Relaxed structures: YCo5

Biaxial strain was applied to YCo5 in the (0001) plane. Positive strain is tensile. The atoms and the rest of the lattice relaxed, so that the only stress is the imposed one.

YCo5 (P6/mmm), -0.5% biaxial strain in the (0001) plane, spin-polarized, relaxed in PBEsol (VASP):
{"group": "P6/mmm", "cell": {"a": 4.803, "c": 3.91}, "sites": [["Co", "2c", "1/3", "2/3", 0], ["Co", "3g", 0, 0.5, 0.5], ["Y", "1a", 0, 0, 0]]}

YCo5 (P6/mmm), -1% biaxial strain in the (0001) plane, spin-polarized, relaxed in PBEsol (VASP):
{"group": "P6/mmm", "cell": {"a": 4.778, "c": 3.925}, "sites": [["Co", "2c", "1/3", "2/3", 0], ["Co", "3g", 0, 0.5, 0.5], ["Y", "1a", 0, 0, 0]]}

YCo5 (P6/mmm), -1.5% biaxial strain in the (0001) plane, spin-polarized, relaxed in PBEsol (VASP):
{"group": "P6/mmm", "cell": {"a": 4.754, "c": 3.94}, "sites": [["Co", "2c", "1/3", "2/3", 0], ["Co", "3g", 0, 0.5, 0.5], ["Y", "1a", 0, 0, 0]]}

YCo5 (P6/mmm), -1.5% biaxial strain in the (0001) plane, spin-polarized, relaxed in r2SCAN (VASP):
{"group": "P6/mmm", "cell": {"a": 4.863, "c": 3.958}, "sites": [["Co", "2c", "1/3", "2/3", 0], ["Co", "3g", 0, 0.5, 0.5], ["Y", "1a", 0, 0, 0]]}

YCo5 (P6/mmm), -1.5% biaxial strain in the (0001) plane, other dimensions held, spin-polarized, relaxed in PBEsol (VASP):
{"group": "P6/mmm", "cell": {"a": 4.754, "c": 3.894}, "sites": [["Co", "2c", "1/3", "2/3", 0], ["Co", "3g", 0, 0.5, 0.5], ["Y", "1a", 0, 0, 0]]}
